Crystal record: InB3Sb4 (Pm)

This crystal was derived from InGa3Sb4 (Pm; itself made from GaSb by substitution) by replacing Ga by B.

We optimised the atoms and lattice with plane-wave PBE in VASP, keeping the symmetry. For comparison we relaxed it with the machine-learned potential PET-MAD-S 1.6.

Computing times, on virtual CPUs of a shared server
Method | k-points | One run
PBE (VASP) | 5×9×5 | 3.5 min on 1 CPU
r2SCAN (VASP) | 5×9×5 | 2.5 min on 4 CPUs
PET-MAD-S 1.6 | n/a | under 1 s on 1 CPU
One run is the wall time to compute the 8-atom cell from scratch, at fixed geometry with those k-points, plus any analysis of its bands, orbitals and charges, which differs between methods.

The density of states is a broadened average over interpolated bands, and can be 20% or more from the value at the Fermi level itself.

Property | PBE | PET-MAD-S 1.6
Formation energy (eV/atom) | 0.486 | 0.407
Volume per atom (Å³) | 22.17 | 21.63
Bulk modulus (GPa) | n/a | 74
Density of states at E_F (states/eV per atom) | 0.16 | n/a

It has no band gap in PBE.

At 0 K, PET-MAD-S 1.6 finds no imaginary vibration in a supercell of 64 atoms. In PBE it is unstable against its elements.

The crystal is monoclinic (Pm). Its primitive cell in extended XYZ format, in Å:
8
Lattice="-0.0033 6.5499 0 0 0 -3.8336 -7.0618 0.0016 0" pbc="T T T"
B -6.005 3.274 0
B -2.245 3.305 -1.917
B -1.188 0.03 0
In -4.633 6.456 -1.917
Sb -6.231 1.003 0
Sb -4.691 3.728 -1.917
Sb -2.114 0.944 -1.917
Sb -1.152 4.195 0